Crystal record: Sr2CaMgCu4As4 (C2/m)

Sr2CaMgCu4As4 was built from SrCaCu2P2 (P-3m1) by replacing 50% of the Ca by Mg in an ordered pattern, then replacing P by As.

We optimised the atoms and lattice with plane-wave r2SCAN in our DFT code, keeping the symmetry. For comparison we relaxed it with PBEsol (Quantum ESPRESSO) and the machine-learned potential PET-OMat-S.

Computing times, on virtual CPUs of a shared Intel Xeon server
Method | k-points | One run
r2SCAN (our DFT code) | 9×6×9 | 2.8 min on 8 CPUs
PBEsol (Quantum ESPRESSO) | 9×6×9 | not given
HSE06 (our DFT code) | 9×6×9 | 6.4 min on 16 CPUs
PET-OMat-S | n/a | under 1 s on 1 CPU
One run is the wall time to compute the 12-atom cell from scratch, at fixed geometry with those k-points, plus any analysis of its bands, orbitals and charges, which differs between methods.

The crystal is monoclinic (C2/m). Its primitive cell in extended XYZ format, in Å:
12
Lattice="-4.185 0 0 0 7.2405 -0.0159 -2.0925 -3.6016 -7.9976" pbc="T T T"
As -2.093 6.014 -2.157
As -4.185 2.425 -2.127
As -4.185 -2.406 -5.879
As -2.093 1.245 -5.865
Mg -2.093 3.63 -4.011
Ca -4.185 0.009 -4.003
Cu -2.093 -1.221 -5.773
Cu -4.185 2.465 -5.713
Cu -4.185 4.794 -2.308
Cu -2.093 1.24 -2.233
Sr -4.185 7.22 -0.017
Sr -4.185 0.039 -8.005

Property | r2SCAN | PBEsol | PET-OMat-S
Formation energy (eV/atom) | −0.802 | −0.687 | −0.675
Volume per atom (Å³) | 20.21 | 19.67 | 20.58
Bulk modulus (GPa) | n/a | n/a | 62
Highest TO phonon at Γ (cm⁻¹) | n/a | n/a | 233

It has no band gap in r2SCAN.

At 0 K, PBEsol in our DFT code finds no imaginary vibration at the zone centre.